Relaxed structures: Mo3ReS7Te

Biaxial strain was applied to Mo3ReS7Te in the (100) plane. Positive strain is tensile. Indices refer to the conventional cell of the ordered crystal (Cm). The atoms and the rest of the lattice relaxed, so that the only stress is the imposed one.

Mo3ReS7Te (Cm), +0.75% biaxial strain in the (100) plane, relaxed in PBE+D3(BJ) (VASP):
{"group": "Cm", "cell": {"a": 25.356, "b": 3.179, "c": 5.536, "beta": 102.57}, "sites": [["Mo", "2a", 0.1274, 0, 0.7939], ["Mo", "2a", 0.1274, 0.5, 0.2949], ["Mo", "2a", 0.3694, 0.5, 0.1813], ["Re", "2a", 0.3685, 0, 0.7236], ["S", "2a", 0.0644, 0, 0.3977], ["S", "2a", 0.0647, 0.5, 0.8999], ["S", "2a", 0.1901, 0.5, 0.0241], ["S", "2a", 0.1903, 0, 0.5241], ["S", "2a", 0.304, 0, 0.9735], ["S", "2a", 0.3109, 0.5, 0.4761], ["S", "2a", 0.4349, 0, 0.1002], ["Te", "2a", 0.4481, 0.5, 0.6107]]}

Mo3ReS7Te (Cm), +1.5% biaxial strain in the (100) plane, relaxed in PBE+D3(BJ) (VASP):
{"group": "Cm", "cell": {"a": 25.271, "b": 3.202, "c": 5.577, "beta": 102.69}, "sites": [["Mo", "2a", 0.1273, 0, 0.7939], ["Mo", "2a", 0.1274, 0.5, 0.2948], ["Mo", "2a", 0.3695, 0.5, 0.1797], ["Re", "2a", 0.3686, 0, 0.7254], ["S", "2a", 0.0644, 0, 0.3978], ["S", "2a", 0.0647, 0.5, 0.9], ["S", "2a", 0.1899, 0.5, 0.0238], ["S", "2a", 0.1902, 0, 0.5239], ["S", "2a", 0.304, 0, 0.9738], ["S", "2a", 0.3114, 0.5, 0.4767], ["S", "2a", 0.435, 0, 0.1004], ["Te", "2a", 0.4475, 0.5, 0.6099]]}

Mo3ReS7Te (Cm), +2.25% biaxial strain in the (100) plane, relaxed in PBE+D3(BJ) (VASP):
{"group": "Cm", "cell": {"a": 25.185, "b": 3.226, "c": 5.619, "beta": 102.82}, "sites": [["Mo", "2a", 0.1272, 0, 0.794], ["Mo", "2a", 0.1273, 0.5, 0.2949], ["Mo", "2a", 0.3696, 0.5, 0.1785], ["Re", "2a", 0.3688, 0, 0.7265], ["S", "2a", 0.0644, 0, 0.398], ["S", "2a", 0.0647, 0.5, 0.9002], ["S", "2a", 0.1898, 0.5, 0.0237], ["S", "2a", 0.19, 0, 0.5238], ["S", "2a", 0.3042, 0, 0.974], ["S", "2a", 0.3119, 0.5, 0.4771], ["S", "2a", 0.435, 0, 0.1002], ["Te", "2a", 0.447, 0.5, 0.6092]]}

Mo3ReS7Te (Cm), +2.25% biaxial strain in the (100) plane, other dimensions held, relaxed in PBE+D3(BJ) (VASP):
{"group": "Cm", "cell": {"a": 25.467, "b": 3.226, "c": 5.619, "beta": 102.7}, "sites": [["Mo", "2a", 0.1272, 0, 0.7942], ["Mo", "2a", 0.1273, 0.5, 0.295], ["Mo", "2a", 0.3696, 0.5, 0.1783], ["Re", "2a", 0.3688, 0, 0.7265], ["S", "2a", 0.0651, 0, 0.3989], ["S", "2a", 0.0654, 0.5, 0.9008], ["S", "2a", 0.1891, 0.5, 0.0233], ["S", "2a", 0.1893, 0, 0.5234], ["S", "2a", 0.3049, 0, 0.9742], ["S", "2a", 0.3126, 0.5, 0.4775], ["S", "2a", 0.4343, 0, 0.0995], ["Te", "2a", 0.4464, 0.5, 0.6085]]}
